Relaxed structures: TaRhNiCu

Films of TaRhNiCu with (100) faces were cut to different thicknesses. Each has the bulk's composition, and bare surfaces. The in-plane lattice was held at the bulk's, and all atoms relaxed.

TaRhNiCu (I-4m2), relaxed in PBEsol:
{"group": "I-4m2", "cell": {"a": 3.792, "c": 7.287}, "sites": [["Cu", "2b", 0, 0, 0.5], ["Ni", "2d", 0, 0.5, 0.75], ["Rh", "2c", 0, 0.5, 0.25], ["Ta", "2a", 0, 0, 0]]}

The (100) surface of TaRhNiCu (I-4m2), 3.8 Å film, relaxed in r2SCAN:
8
Lattice="3.8149 0 0 0 7.2856 0 0 0 14.8958" pbc="T T F"
Rh 0 5.278 6.26
Cu 1.907 0.267 6.371
Ta 1.907 3.449 6.771
Ni 0 1.933 6.893
Ni 1.907 5.576 8.003
Ta 0 7.092 8.125
Cu 0 3.91 8.525
Rh 1.907 1.635 8.635

The (100) surface of TaRhNiCu (I-4m2), 3.8 Å film, relaxed in PBEsol:
8
Lattice="3.7916 0 0 0 7.287 0 0 0 14.8958" pbc="T T F"
Rh 0 5.324 6.315
Cu 1.896 0.203 6.399
Ta 1.896 3.487 6.734
Ni 0 1.916 6.831
Ni 1.896 5.56 8.064
Ta 0 7.13 8.162
Cu 0 3.847 8.496
Rh 1.896 1.681 8.581

The (100) surface of TaRhNiCu (I-4m2), 5.7 Å film, relaxed in r2SCAN:
12
Lattice="3.8149 0 0 0 7.2856 0 0 0 16.7916" pbc="T T F"
Cu 1.907 0.043 6.461
Ta 1.907 3.606 6.546
Rh 0 5.383 6.49
Ni 0 1.933 6.617
Rh 1.907 1.825 8.396
Cu 0 3.7 8.396
Ni 1.907 5.371 8.396
Ta 0 7.245 8.396
Ni 0 1.933 10.175
Ta 1.907 3.606 10.245
Cu 1.907 0.043 10.33
Rh 0 5.383 10.302

The (100) surface of TaRhNiCu (I-4m2), 5.7 Å film, relaxed in PBEsol:
12
Lattice="3.7916 0 0 0 7.287 0 0 0 16.7916" pbc="T T F"
Cu 1.896 0.04 6.479
Ta 1.896 3.615 6.548
Rh 0 5.391 6.51
Ni 0 1.916 6.631
Rh 1.896 1.837 8.396
Cu 0 3.695 8.396
Ni 1.896 5.369 8.396
Ta 0 7.253 8.396
Ni 0 1.916 10.161
Ta 1.896 3.615 10.243
Cu 1.896 0.04 10.313
Rh 0 5.391 10.282

The (100) surface of TaRhNiCu (I-4m2), 7.6 Å film, relaxed in r2SCAN:
16
Lattice="3.8149 0 0 0 7.2856 0 0 0 18.6874" pbc="T T F"
Cu 1.907 0.057 6.412
Rh 0 5.375 6.488
Ni 0 1.95 6.62
Ta 1.907 3.624 6.574
Ta 0 7.253 8.311
Rh 1.907 1.821 8.398
Cu 0 3.655 8.436
Ni 1.907 5.408 8.381
Cu 1.907 0.012 10.251
Ni 0 1.765 10.307
Rh 0 5.464 10.289
Ta 1.907 3.61 10.376
Ni 1.907 5.592 12.067
Ta 0 7.267 12.113
Rh 1.907 1.732 12.199
Cu 0 3.699 12.275

The (100) surface of TaRhNiCu (I-4m2), 7.6 Å film, relaxed in PBEsol:
16
Lattice="3.7916 0 0 0 7.287 0 0 0 18.6874" pbc="T T F"
Cu 1.896 0.053 6.437
Rh 0 5.378 6.513
Ni 0 1.938 6.641
Ta 1.896 3.63 6.583
Ta 0 7.259 8.318
Rh 1.896 1.827 8.405
Cu 0 3.655 8.44
Ni 1.896 5.407 8.387
Cu 1.896 0.012 10.248
Ni 0 1.764 10.3
Rh 0 5.471 10.283
Ta 1.896 3.615 10.369
Ni 1.896 5.582 12.046
Ta 0 7.274 12.105
Rh 1.896 1.735 12.174
Cu 0 3.696 12.25
